Crystal record: Sc4FeAu9Si7 (P-6)

The starting structure is that of Sc5Pt9Si7 (P-6), with the Sc on one of its sites replaced by Fe, and Pt replaced by Au.

Method
VASP relaxed the atoms and the lattice in PBE, with PBE PAW potentials (Si, Sc_sv, Fe_pv, Au), a 520 eV cutoff, Gaussian smearing of 0.1 eV and 3×3×7 k-points along the computed cell's own vectors. The spins are collinear and spin–orbit coupling is left out, so no moment has an orbital part. An atom's moment is the part within a sphere round it, so the atoms' moments needn't add up to the cell's. In a test, such moments on V to Ni lay typically 0.2 to 0.4 μB from measured ordered moments.

Computing times, on virtual CPUs of a shared Intel Xeon server
Method | k-points | Work | Runs | Total CPU time
PBE (VASP) | 3×3×7 | 1 cell of 21 atoms, relaxed | 3 | 58 min
A total includes any relaxation, mostly from another method's geometry, and further runs for band edges, spin states, other properties or references, whose cells and meshes can differ.

A machine-learned potential finds that the relaxed structure, once disturbed, distorts and gains about 27 meV per atom or more. The PBE formation energy is against the pure elements, each relaxed by the same method, and has no fitted corrections. In a test on known compounds, such values lay typically 0.05 eV per atom from measured enthalpies, and over 0.18 in one case of ten. It doesn't show whether the crystal is stable against other compounds.

Results
Property | Method and value
Net spin moment of the 21-atom cell | PBE gives 3.43 μB
Formation energy | PBE gives −0.338 eV/atom
Volume | PBE gives 18.04 Å³ per atom

In PBE the state given has parallel spins, and no gap or one of under 0.1 eV. Its spins started with sizes of 3 μB on Fe. The crystal was relaxed from a start with parallel spins. No other order was tried, so the true one is left open. The relaxation kept the symmetry of the atoms and their starting spins. Any distortions of under 0.02 Å were then averaged out.

Structure
The crystal is hexagonal, P-6 (No. 174), with a = 10.352 Å, c = 4.083 Å. These and the sites are of the conventional cell, and the computed one has 21 atoms.

Element | Site | Position | Spin moment in PBE (μB)
Si | 3k | 0.5887, 0.0801, 1/2 | 0.01
Si | 3j | 0.0079, 0.2517, 0 | 0.01
Si | 1c | 1/3, 2/3, 0 | 0.00
Sc | 1e | 2/3, 1/3, 0 | 0.03
Sc | 3k | 0.2136, 0.4377, 1/2 | −0.01
Fe | 1b | 0, 0, 1/2 | 3.20
Au | 3k | 0.3870, 0.1451, 1/2 | 0.01
Au | 3j | 0.2170, 0.2140, 0 | 0.01
Au | 3j | 0.0601, 0.5324, 0 | 0.01